Relaxed structures: InAl5As4Sb2

In InAl5As4Sb2, one Al atom in 20 (site 4 of 5) was replaced by Sn or Hg. All runs used one cell of 48 atoms, in which the atoms and the lattice relaxed.

InAl5As4Sb2 (P3m1), relaxed in vdW-DF2 (VASP):
{"group": "P3m1", "cell": {"a": 4.291, "c": 21.402}, "sites": [["Al", "1a", 0, 0, 0.5173], ["Al", "1a", 0, 0, 0.829], ["Al", "1c", "2/3", "1/3", 0.3408], ["Al", "1c", "2/3", "1/3", 0.6731], ["Al", "1c", "2/3", "1/3", 0.9853], ["As", "1a", 0, 0, 0.022], ["As", "1a", 0, 0, 0.7101], ["As", "1c", "2/3", "1/3", 0.5538], ["As", "1c", "2/3", "1/3", 0.8664], ["In", "1a", 0, 0, 0.1498], ["Sb", "1a", 0, 0, 0.3879], ["Sb", "1c", "2/3", "1/3", 0.2125]]}

Sn substituting for Al (site 4 of 5) in InAl5As4Sb2 (P3m1), 1 in 20, spin-polarized, relaxed in r2SCAN (VASP):
{"group": "P3m1", "cell": {"a": 8.368, "c": 20.696}, "sites": [["Al", "1a", 0, 0, 0.1709], ["Al", "1b", "1/3", "2/3", 0.0132], ["Al", "1b", "1/3", "2/3", 0.3255], ["Al", "1b", "1/3", "2/3", 0.6622], ["Al", "3d", 0.0006, 0.5003, 0.169], ["Al", "3d", 0.0011, 0.5006, 0.4832], ["Al", "3d", 0.3325, 0.1662, 0.0133], ["Al", "3d", 0.3371, 0.1686, 0.3246], ["Al", "3d", 0.3394, 0.1697, 0.6625], ["As", "1a", 0, 0, 0.2912], ["As", "1a", 0, 0, 0.9765], ["As", "1b", "1/3", "2/3", 0.1325], ["As", "1b", "1/3", "2/3", 0.4458], ["As", "3d", 0.0013, 0.5006, 0.2884], ["As", "3d", 0.3325, 0.1663, 0.133], ["As", "3d", 0.3565, 0.1782, 0.4437], ["As", "3d", 0.5001, 0.0001, 0.9778], ["In", "1a", 0, 0, 0.8489], ["In", "3d", 0.0002, 0.5001, 0.8506], ["Sb", "1a", 0, 0, 0.6214], ["Sb", "1b", "1/3", "2/3", 0.7903], ["Sb", "3d", 0.0014, 0.5007, 0.6126], ["Sb", "3d", 0.3352, 0.1676, 0.7902], ["Sn", "1a", 0, 0, 0.4829]]}

Sn substituting for Al (site 4 of 5) in InAl5As4Sb2 (P3m1), 1 in 20, spin-polarized, relaxed in PBEsol (VASP):
{"group": "P3m1", "cell": {"a": 8.361, "c": 20.65}, "sites": [["Al", "1a", 0, 0, 0.1708], ["Al", "1b", "1/3", "2/3", 0.0133], ["Al", "1b", "1/3", "2/3", 0.3249], ["Al", "1b", "1/3", "2/3", 0.6623], ["Al", "3d", 0.0006, 0.5003, 0.1688], ["Al", "3d", 0.0024, 0.5012, 0.4825], ["Al", "3d", 0.3323, 0.1661, 0.0136], ["Al", "3d", 0.3369, 0.1684, 0.3239], ["Al", "3d", 0.34, 0.17, 0.662], ["As", "1a", 0, 0, 0.2914], ["As", "1a", 0, 0, 0.9769], ["As", "1b", "1/3", "2/3", 0.1329], ["As", "1b", "1/3", "2/3", 0.4455], ["As", "3d", 0.0014, 0.5007, 0.2886], ["As", "3d", 0.3325, 0.1662, 0.1336], ["As", "3d", 0.3558, 0.1779, 0.4437], ["As", "3d", 0.5002, 0.0003, 0.9783], ["In", "1a", 0, 0, 0.8498], ["In", "3d", 0.5002, 0.0004, 0.8516], ["Sb", "1a", 0, 0, 0.6207], ["Sb", "1b", "1/3", "2/3", 0.7909], ["Sb", "3d", 0.0019, 0.5009, 0.6121], ["Sb", "3d", 0.335, 0.1675, 0.7902], ["Sn", "1a", 0, 0, 0.4821]]}

Sn substituting for Al (site 4 of 5) in InAl5As4Sb2 (P3m1), 1 in 20, spin-polarized, relaxed in vdW-DF2 (VASP):
{"group": "P3m1", "cell": {"a": 8.63, "c": 21.474}, "sites": [["Al", "1a", 0, 0, 0.171], ["Al", "1b", "1/3", "2/3", 0.0146], ["Al", "1b", "1/3", "2/3", 0.3258], ["Al", "1b", "1/3", "2/3", 0.6598], ["Al", "3d", 0, 0.5, 0.4829], ["Al", "3d", 0.0007, 0.5003, 0.1696], ["Al", "3d", 0.3323, 0.1662, 0.0146], ["Al", "3d", 0.3372, 0.1686, 0.3244], ["Al", "3d", 0.3397, 0.1699, 0.6617], ["As", "1a", 0, 0, 0.2905], ["As", "1a", 0, 0, 0.9774], ["As", "1b", "1/3", "2/3", 0.1329], ["As", "1b", "1/3", "2/3", 0.4457], ["As", "3d", 0.0002, 0.5001, 0.9786], ["As", "3d", 0.0016, 0.5008, 0.288], ["As", "3d", 0.3328, 0.1664, 0.1333], ["As", "3d", 0.3586, 0.1793, 0.4428], ["In", "1a", 0, 0, 0.8492], ["In", "3d", 0.0013, 0.5006, 0.8512], ["Sb", "1a", 0, 0, 0.6234], ["Sb", "1b", "1/3", "2/3", 0.7882], ["Sb", "3d", 0.0004, 0.5002, 0.6122], ["Sb", "3d", 0.3362, 0.1681, 0.7893], ["Sn", "1a", 0, 0, 0.4838]]}

Hg substituting for Al (site 4 of 5) in InAl5As4Sb2 (P3m1), 1 in 20, spin-polarized, relaxed in r2SCAN (VASP):
{"group": "P3m1", "cell": {"a": 8.31, "c": 20.84}, "sites": [["Al", "1a", 0, 0, 0.1722], ["Al", "1b", "1/3", "2/3", 0.0154], ["Al", "1b", "1/3", "2/3", 0.3268], ["Al", "1b", "1/3", "2/3", 0.6581], ["Al", "3d", 0.0004, 0.5002, 0.1707], ["Al", "3d", 0.3323, 0.1661, 0.0151], ["Al", "3d", 0.3355, 0.1678, 0.3269], ["Al", "3d", 0.3363, 0.1682, 0.6609], ["Al", "3d", 0.5026, 0.0052, 0.479], ["As", "1a", 0, 0, 0.2903], ["As", "1a", 0, 0, 0.9769], ["As", "1b", "1/3", "2/3", 0.133], ["As", "1b", "1/3", "2/3", 0.4461], ["As", "3d", 0.0003, 0.5002, 0.9786], ["As", "3d", 0.0008, 0.5004, 0.2885], ["As", "3d", 0.3327, 0.1663, 0.1331], ["As", "3d", 0.3451, 0.1726, 0.444], ["Hg", "1a", 0, 0, 0.4848], ["In", "1a", 0, 0, 0.8506], ["In", "3d", 0.0022, 0.5011, 0.8531], ["Sb", "1a", 0, 0, 0.6186], ["Sb", "1b", "1/3", "2/3", 0.7873], ["Sb", "3d", 0.3373, 0.1686, 0.7892], ["Sb", "3d", 0.5005, 0.0009, 0.6101]]}

Hg substituting for Al (site 4 of 5) in InAl5As4Sb2 (P3m1), 1 in 20, spin-polarized, relaxed in PBEsol (VASP):
{"group": "P3m1", "cell": {"a": 8.301, "c": 20.788}, "sites": [["Al", "1a", 0, 0, 0.172], ["Al", "1b", "1/3", "2/3", 0.0151], ["Al", "1b", "1/3", "2/3", 0.3269], ["Al", "1b", "1/3", "2/3", 0.6583], ["Al", "3d", 0.0003, 0.5002, 0.1705], ["Al", "3d", 0.332, 0.166, 0.0147], ["Al", "3d", 0.3353, 0.1677, 0.3268], ["Al", "3d", 0.3367, 0.1684, 0.6611], ["Al", "3d", 0.5026, 0.0052, 0.479], ["As", "1a", 0, 0, 0.2904], ["As", "1a", 0, 0, 0.9764], ["As", "1b", "1/3", "2/3", 0.1331], ["As", "1b", "1/3", "2/3", 0.4465], ["As", "3d", 0.0003, 0.5002, 0.9785], ["As", "3d", 0.0007, 0.5004, 0.2888], ["As", "3d", 0.3326, 0.1663, 0.1331], ["As", "3d", 0.3429, 0.1714, 0.4445], ["Hg", "1a", 0, 0, 0.4853], ["In", "1a", 0, 0, 0.8501], ["In", "3d", 0.0025, 0.5012, 0.8531], ["Sb", "1a", 0, 0, 0.6184], ["Sb", "1b", "1/3", "2/3", 0.7874], ["Sb", "3d", 0.3378, 0.1689, 0.7894], ["Sb", "3d", 0.5005, 0.0009, 0.6099]]}

Hg substituting for Al (site 4 of 5) in InAl5As4Sb2 (P3m1), 1 in 20, spin-polarized, relaxed in vdW-DF2 (VASP):
{"group": "P3m1", "cell": {"a": 8.579, "c": 21.597}, "sites": [["Al", "1a", 0, 0, 0.1729], ["Al", "1b", "1/3", "2/3", 0.0165], ["Al", "1b", "1/3", "2/3", 0.327], ["Al", "1b", "1/3", "2/3", 0.6559], ["Al", "3d", 0.0005, 0.5002, 0.1713], ["Al", "3d", 0.3321, 0.1661, 0.0161], ["Al", "3d", 0.3361, 0.1681, 0.6597], ["Al", "3d", 0.3362, 0.1681, 0.3269], ["Al", "3d", 0.503, 0.006, 0.4791], ["As", "1a", 0, 0, 0.2904], ["As", "1a", 0, 0, 0.9778], ["As", "1b", "1/3", "2/3", 0.1332], ["As", "1b", "1/3", "2/3", 0.4457], ["As", "3d", 0.0004, 0.5002, 0.9796], ["As", "3d", 0.0009, 0.5004, 0.2883], ["As", "3d", 0.3327, 0.1664, 0.1334], ["As", "3d", 0.3479, 0.1739, 0.4433], ["Hg", "1a", 0, 0, 0.4847], ["In", "1a", 0, 0, 0.8507], ["In", "3d", 0.0029, 0.5015, 0.8534], ["Sb", "1a", 0, 0, 0.6196], ["Sb", "1b", "1/3", "2/3", 0.7857], ["Sb", "3d", 0.3381, 0.169, 0.7882], ["Sb", "3d", 0.5008, 0.0016, 0.6101]]}
